Computed properties of NbWSe5 (P21/m)

This crystal was modelled from NbCrSe5 (P21/m) by replacing Cr by W.

Method
VASP relaxed the cell in rev-vdW-DF2, with PBE PAW potentials (Se, Nb_sv, W_sv), a 500 eV cutoff, Gaussian smearing of 0.1 eV. That geometry also served for rMGGAC (VASP). A copy was also relaxed with r2SCAN+rVV10 (VASP).

Computing times, on virtual CPUs of a shared Intel Xeon server
Method | k-points | One run
rev-vdW-DF2 (VASP) | 4×9×3 | 2.4 min on 8 CPUs
rMGGAC (VASP) | 4×9×3 | 2.7 min on 12 CPUs
r2SCAN+rVV10 (VASP) | 4×9×3 | 2.8 min on 12 CPUs
HSE12s (VASP) | 2×5×2 | 13 min on 16 CPUs
HSE06 (VASP) | 2×5×2 | 13 min on 16 CPUs
One run is the wall time to compute the 14-atom cell from scratch, at fixed geometry with those k-points, plus any analysis of its bands, orbitals and charges, which differs between methods.

rMGGAC is the meta-GGA MGGAC with a revised correlation, which also depends on the kinetic energy density. The density of states is a broadened average over interpolated bands, and can be 20% or more from the value at the Fermi level itself.

Structure
data_NbWSe5
_symmetry_space_group_name_H-M 'P21/m'
_symmetry_Int_Tables_number 11
_cell_length_a 9.406
_cell_length_b 3.439
_cell_length_c 10.256
_cell_angle_alpha 90
_cell_angle_beta 113.38
_cell_angle_gamma 90
loop_
_atom_site_label
_atom_site_fract_x
_atom_site_fract_y
_atom_site_fract_z
W1 0.0383 0.75 0.4103
Se1 0.0076 0.75 0.1378
Se2 0.8203 0.25 0.3223
Se3 0.3405 0.75 0.0105
Se4 0.4513 0.75 0.2637
Se5 0.2509 0.25 0.4135
Nb1 0.2204 0.25 0.1367

Properties
Property | rev-vdW-DF2 | rMGGAC | r2SCAN+rVV10
Formation energy (eV/atom) | −0.574 | n/a | −0.655
Volume per atom (Å³) | 21.75 | n/a | 22.01
Density of states within 0.4 eV of E_F (states/eV per atom) | 0.24 | 0.17 | 0.18

It has no band gap in rev-vdW-DF2, and the states at the Fermi level are mainly Se p, Nb d and W d.